Relaxed structures: InGa7As3Sb5

In InGa7As3Sb5, one Sb atom in 10 (site 5 of 5) was replaced by P or S. All runs used one cell of 32 atoms, in which the atoms and the lattice relaxed.

InGa7As3Sb5 (Pm), relaxed in r2SCAN+D3(BJ):
{"group": "Pm", "cell": {"a": 6.948, "b": 4.211, "c": 14.647, "beta": 90.04}, "sites": [["As", "1a", 0.3733, 0, 0.6742], ["As", "1a", 0.8732, 0, 0.8357], ["As", "1b", 0.8735, 0.5, 0.0745], ["Ga", "1a", 0.0136, 0, 0.6799], ["Ga", "1a", 0.5133, 0, 0.8267], ["Ga", "1a", 0.9924, 0, 0.1494], ["Ga", "1b", 0.4914, 0.5, 0.6023], ["Ga", "1b", 0.5179, 0.5, 0.0736], ["Ga", "1b", 0.9859, 0.5, 0.9136], ["Ga", "1b", 0.9931, 0.5, 0.4207], ["In", "1a", 0.4959, 0, 0.3333], ["Sb", "1a", 0.3726, 0, 0.1534], ["Sb", "1a", 0.892, 0, 0.3254], ["Sb", "1b", 0.3653, 0.5, 0.4351], ["Sb", "1b", 0.3728, 0.5, 0.909], ["Sb", "1b", 0.873, 0.5, 0.5933]]}

InGa7As3Sb5 (Pm), relaxed in PBE0:
{"group": "Pm", "cell": {"a": 6.973, "b": 4.237, "c": 14.696, "beta": 90.02}, "sites": [["As", "1a", 0.8736, 0, 0.0749], ["As", "1b", 0.3736, 0.5, 0.6737], ["As", "1b", 0.8732, 0.5, 0.8355], ["Ga", "1a", 0.4908, 0, 0.6014], ["Ga", "1a", 0.5168, 0, 0.0745], ["Ga", "1a", 0.9866, 0, 0.9138], ["Ga", "1a", 0.9941, 0, 0.4195], ["Ga", "1b", 0.013, 0.5, 0.6789], ["Ga", "1b", 0.5121, 0.5, 0.8269], ["Ga", "1b", 0.9935, 0.5, 0.1502], ["In", "1b", 0.4951, 0.5, 0.3345], ["Sb", "1a", 0.366, 0, 0.434], ["Sb", "1a", 0.3735, 0, 0.9093], ["Sb", "1a", 0.873, 0, 0.5925], ["Sb", "1b", 0.3735, 0.5, 0.1545], ["Sb", "1b", 0.8908, 0.5, 0.3258]]}

InGa7As3Sb5 (Pm), relaxed in HSE06:
{"group": "Pm", "cell": {"a": 6.979, "b": 4.243, "c": 14.714, "beta": 90.03}, "sites": [["As", "1a", 0.3736, 0, 0.6736], ["As", "1a", 0.8732, 0, 0.8356], ["As", "1b", 0.8736, 0.5, 0.075], ["Ga", "1a", 0.013, 0, 0.679], ["Ga", "1a", 0.5121, 0, 0.8268], ["Ga", "1a", 0.9935, 0, 0.1504], ["Ga", "1b", 0.4908, 0.5, 0.6012], ["Ga", "1b", 0.5167, 0.5, 0.0744], ["Ga", "1b", 0.9865, 0.5, 0.9139], ["Ga", "1b", 0.9941, 0.5, 0.4196], ["In", "1a", 0.495, 0, 0.3344], ["Sb", "1a", 0.3735, 0, 0.1544], ["Sb", "1a", 0.8908, 0, 0.3259], ["Sb", "1b", 0.3662, 0.5, 0.4338], ["Sb", "1b", 0.3735, 0.5, 0.9093], ["Sb", "1b", 0.8732, 0.5, 0.5926]]}

P substituting for Sb (site 5 of 5) in InGa7As3Sb5 (Pm), 1 in 10, relaxed in r2SCAN:
32
Lattice="6.9316 4.2021 -0.0013 -6.9316 4.2021 0.0013 -0.0026 4.2021 14.6311" pbc="T T T"
Sb -2.612 2.101 1.322
Ga 0.057 2.101 1.25
Ga -0.075 6.303 1.272
P -2.61 6.303 1.355
Ga 3.415 4.074 2.435
As 0.864 4.191 2.369
Ga -3.517 4.331 2.437
As 0.864 8.415 2.369
As -2.584 4.235 4.706
Ga -0.08 4.196 4.664
As 4.348 4.169 4.705
Ga -0.08 8.41 4.664
Ga 3.522 6.303 5.73
Ga -3.392 6.303 5.841
Sb 0.878 6.303 5.938
Sb -6.044 6.303 5.956
Sb 4.403 6.303 8.203
Sb -2.541 6.303 8.314
Ga 0.049 6.303 8.473
Ga 0.053 10.505 8.48
In -3.424 8.448 9.788
In 3.508 8.36 9.787
Sb 0.752 4.206 9.88
Sb 0.752 8.4 9.88
Sb -2.581 8.417 12.447
Sb 4.351 8.392 12.446
Ga 0.066 4.231 12.462
Ga 0.066 8.375 12.462
Ga -3.645 6.303 13.562
As 0.951 6.303 13.58
As 0.809 10.505 13.561
Ga 3.446 6.303 13.762

P substituting for Sb (site 5 of 5) in InGa7As3Sb5 (Pm), 1 in 10, relaxed in PBEsol:
32
Lattice="6.9014 4.1905 -0.0011 -6.9014 4.1905 0.0011 -0.0023 4.1905 14.5838" pbc="T T T"
Ga 0.055 2.095 1.246
Sb -2.602 2.095 1.319
Ga -0.081 6.286 1.271
P -2.593 6.286 1.355
Ga 3.398 4.06 2.424
As 0.86 4.181 2.358
Ga -3.504 4.321 2.425
As 0.86 8.39 2.358
Ga -0.08 4.183 4.648
Ga -0.08 8.389 4.648
As -2.574 4.224 4.691
As 4.328 4.157 4.69
Ga 3.504 6.286 5.7
Ga -3.373 6.286 5.823
Sb -6.017 6.286 5.936
Sb 0.87 6.286 5.918
Sb 4.385 6.286 8.166
Sb -2.535 6.286 8.294
Ga 0.052 6.286 8.445
Ga 0.061 10.476 8.453
In 3.497 8.329 9.758
In -3.405 8.433 9.759
Sb 0.747 4.196 9.852
Sb 0.747 8.376 9.852
Ga 0.069 4.224 12.424
Ga 0.069 8.348 12.424
Sb -2.569 8.391 12.408
Sb 4.332 8.37 12.407
Ga -3.637 6.286 13.517
As 0.954 6.286 13.536
As 0.795 10.476 13.517
Ga 3.44 6.286 13.721

P substituting for Sb (site 5 of 5) in InGa7As3Sb5 (Pm), 1 in 10, relaxed in r2SCAN+D3(BJ):
32
Lattice="6.8938 4.1793 -0.0011 -6.8938 4.1793 0.0011 -0.0022 4.1793 14.5562" pbc="T T T"
Ga 0.056 2.09 1.244
Sb -2.597 2.09 1.316
Ga -0.077 6.269 1.268
P -2.592 6.269 1.351
Ga 3.394 4.051 2.421
As 0.86 4.17 2.355
Ga -3.5 4.308 2.422
As 0.86 8.368 2.355
Ga -0.081 4.173 4.639
Ga -0.081 8.365 4.639
As 4.324 4.146 4.679
As -2.57 4.212 4.681
Ga 3.502 6.269 5.694
Ga -3.373 6.269 5.809
Sb -6.01 6.269 5.925
Sb 0.873 6.269 5.908
Sb 4.38 6.269 8.153
Sb -2.529 6.269 8.27
Ga 0.051 6.269 8.429
Ga 0.056 10.448 8.437
In 3.49 8.312 9.738
In -3.403 8.405 9.739
Sb 0.747 4.184 9.833
Sb 0.747 8.354 9.833
Ga 0.068 4.21 12.4
Ga 0.068 8.328 12.4
Sb 4.329 8.347 12.384
Sb -2.565 8.37 12.385
Ga -3.629 6.269 13.492
As 0.949 6.269 13.512
As 0.8 10.448 13.493
Ga 3.43 6.269 13.693

P substituting for Sb (site 5 of 5) in InGa7As3Sb5 (Pm), 1 in 10, relaxed in PBE0:
32
Lattice="6.921 4.2056 -0.0007 -6.921 4.2056 0.0007 -0.0013 4.2056 14.6157" pbc="T T T"
Ga 0.052 2.103 1.246
Sb -2.611 2.103 1.318
Ga -0.073 6.308 1.265
P -2.603 6.308 1.35
Ga 3.414 4.08 2.434
As 0.862 4.196 2.367
Ga -3.507 4.331 2.435
As 0.862 8.421 2.367
As -2.583 4.238 4.71
Ga -0.079 4.2 4.669
As 4.338 4.174 4.709
Ga -0.079 8.417 4.669
Ga 3.519 6.308 5.738
Ga -3.385 6.308 5.847
Sb 0.876 6.308 5.94
Sb -6.037 6.308 5.956
Sb 4.391 6.308 8.209
Sb -2.54 6.308 8.318
Ga 0.049 6.308 8.476
Ga 0.05 10.514 8.483
In 3.509 8.37 9.764
In -3.412 8.453 9.765
Sb 0.758 4.21 9.864
Sb 0.758 8.407 9.864
Ga 0.063 4.235 12.436
Sb -2.579 8.425 12.422
Ga 0.063 8.382 12.436
Sb 4.342 8.398 12.421
Ga -3.631 6.308 13.537
As 0.808 10.514 13.538
As 0.947 6.308 13.558
Ga 3.446 6.308 13.736

P substituting for Sb (site 5 of 5) in InGa7As3Sb5 (Pm), 1 in 10, relaxed in HSE06:
32
Lattice="6.9272 4.2117 -0.0008 -6.9272 4.2117 0.0008 -0.0016 4.2117 14.6268" pbc="T T T"
Ga 0.053 2.106 1.248
Sb -2.613 2.106 1.318
Ga -0.073 6.318 1.267
P -2.605 6.318 1.351
Ga 3.418 4.086 2.435
As 0.863 4.202 2.37
Ga -3.509 4.338 2.436
As 0.863 8.433 2.37
As -2.585 4.244 4.713
Ga -0.078 4.206 4.674
As 4.342 4.18 4.712
Ga -0.078 8.429 4.674
Ga 3.522 6.318 5.741
Ga -3.388 6.318 5.85
Sb 0.877 6.318 5.945
Sb -6.042 6.318 5.962
Sb 4.395 6.318 8.214
Sb -2.543 6.318 8.324
Ga 0.048 6.318 8.485
Ga 0.05 10.529 8.492
In 3.512 8.382 9.769
In -3.415 8.465 9.77
Sb 0.758 4.216 9.873
Sb 0.758 8.42 9.873
Ga 0.062 4.241 12.447
Sb -2.583 8.437 12.43
Ga 0.062 8.394 12.447
Sb 4.345 8.41 12.43
Ga -3.635 6.318 13.546
As 0.808 10.529 13.549
As 0.948 6.318 13.57
Ga 3.449 6.318 13.745

S substituting for Sb (site 5 of 5) in InGa7As3Sb5 (Pm), 1 in 10, relaxed in r2SCAN:
32
Lattice="6.9677 4.2484 0.0001 -6.9677 4.2484 -0.0001 0.0002 4.2484 14.5598" pbc="T T T"
Sb -2.633 2.124 1.312
Ga 0.052 2.124 1.25
S -2.717 6.373 1.343
Ga 0.166 6.373 1.266
As 0.86 4.199 2.367
As 0.86 8.546 2.367
Ga 3.387 4.156 2.456
Ga -3.581 4.341 2.455
Ga -0.084 4.247 4.661
As 4.38 4.197 4.697
As -2.588 4.3 4.697
Ga -0.084 8.499 4.661
Ga 3.546 6.373 5.679
Ga -3.416 6.373 5.829
Sb -6.082 6.373 5.916
Sb 0.888 6.373 5.895
Sb 4.432 6.373 8.162
Sb -2.556 6.373 8.307
Ga 0.047 6.373 8.434
Ga 0.057 10.621 8.445
In 3.525 8.44 9.734
In -3.443 8.554 9.734
Sb 0.757 4.256 9.816
Sb 0.757 8.489 9.816
Ga 0.077 4.271 12.394
Sb -2.582 8.525 12.406
Ga 0.077 8.474 12.394
Sb 4.385 8.469 12.407
As 0.852 10.621 13.436
Ga -3.642 6.373 13.462
As 0.92 6.373 13.503
Ga 3.398 6.373 13.652

S substituting for Sb (site 5 of 5) in InGa7As3Sb5 (Pm), 1 in 10, relaxed in PBEsol:
32
Lattice="6.9295 4.2383 -0.0012 -6.9295 4.2383 0.0012 -0.0027 4.2383 14.4941" pbc="T T T"
Ga 0.05 2.119 1.245
Sb -2.619 2.119 1.305
S -2.658 6.357 1.343
Ga 0.109 6.357 1.263
Ga 3.372 4.146 2.437
As 0.851 4.196 2.353
Ga -3.557 4.331 2.438
As 0.851 8.519 2.353
Ga -0.083 4.235 4.644
Ga -0.083 8.48 4.644
As 4.355 4.184 4.678
As -2.575 4.292 4.679
Ga 3.52 6.357 5.627
Ga -3.397 6.357 5.806
Sb -6.05 6.357 5.893
Sb 0.878 6.357 5.872
Sb 4.409 6.357 8.104
Sb -2.551 6.357 8.28
Ga 0.047 6.357 8.4
Ga 0.064 10.596 8.413
In 3.509 8.408 9.687
In -3.42 8.546 9.689
Sb 0.75 4.247 9.776
Sb 0.75 8.468 9.776
Ga 0.079 4.269 12.343
Ga 0.079 8.445 12.343
Sb 4.359 8.457 12.349
Sb -2.57 8.496 12.35
Ga -3.646 6.357 13.401
As 0.927 6.357 13.444
As 0.819 10.596 13.377
Ga 3.401 6.357 13.593

S substituting for Sb (site 5 of 5) in InGa7As3Sb5 (Pm), 1 in 10, relaxed in r2SCAN+D3(BJ):
32
Lattice="6.9273 4.2265 -0.0008 -6.9273 4.2265 0.0008 -0.0018 4.2265 14.4691" pbc="T T T"
Ga 0.054 2.113 1.243
Sb -2.614 2.113 1.306
S -2.675 6.34 1.339
Ga 0.121 6.34 1.262
As 0.855 4.183 2.348
As 0.855 8.496 2.348
Ga 3.368 4.136 2.436
Ga -3.559 4.317 2.437
Ga -0.084 4.224 4.632
Ga -0.084 8.455 4.632
As 4.355 4.173 4.667
As -2.573 4.28 4.668
Ga 3.523 6.34 5.629
Ga -3.397 6.34 5.791
Sb -6.046 6.34 5.88
Sb 0.883 6.34 5.859
Sb 4.406 6.34 8.099
Sb -2.545 6.34 8.256
Ga 0.046 6.34 8.382
Ga 0.057 10.566 8.394
In 3.504 8.391 9.674
In -3.423 8.515 9.674
Sb 0.75 4.234 9.758
Sb 0.75 8.445 9.758
Ga 0.077 4.252 12.321
Ga 0.077 8.427 12.321
Sb 4.36 8.43 12.331
Sb -2.567 8.476 12.332
Ga -3.636 6.34 13.382
As 0.922 6.34 13.42
As 0.832 10.566 13.359
Ga 3.388 6.34 13.567

S substituting for Sb (site 5 of 5) in InGa7As3Sb5 (Pm), 1 in 10, relaxed in HSE06:
32
Lattice="6.9765 4.2487 0 -6.9765 4.2487 0 -0.0002 4.2487 14.597" pbc="T T T"
Sb -2.645 2.124 1.32
Ga 0.045 2.124 1.251
S -2.742 6.373 1.343
Ga 0.179 6.373 1.27
As 0.862 4.192 2.373
As 0.862 8.554 2.373
Ga 3.386 4.147 2.465
Ga -3.59 4.35 2.465
Ga -0.08 4.243 4.672
As 4.383 4.199 4.715
As -2.593 4.298 4.715
Ga -0.08 8.503 4.672
Ga 3.55 6.373 5.711
Sb -6.089 6.373 5.936
Ga -3.421 6.373 5.857
Sb 0.888 6.373 5.908
Sb 4.433 6.373 8.2
Sb -2.558 6.373 8.338
Ga 0.05 6.373 8.448
Ga 0.056 10.622 8.465
Sb 0.765 4.257 9.834
In 3.53 8.444 9.765
Sb 0.765 8.489 9.834
In -3.447 8.551 9.765
Ga 0.076 4.264 12.411
Sb -2.584 8.531 12.432
Ga 0.076 8.482 12.411
Sb 4.393 8.464 12.432
Ga -3.63 6.373 13.492
As 0.908 6.373 13.529
As 0.867 10.622 13.463
Ga 3.393 6.373 13.687
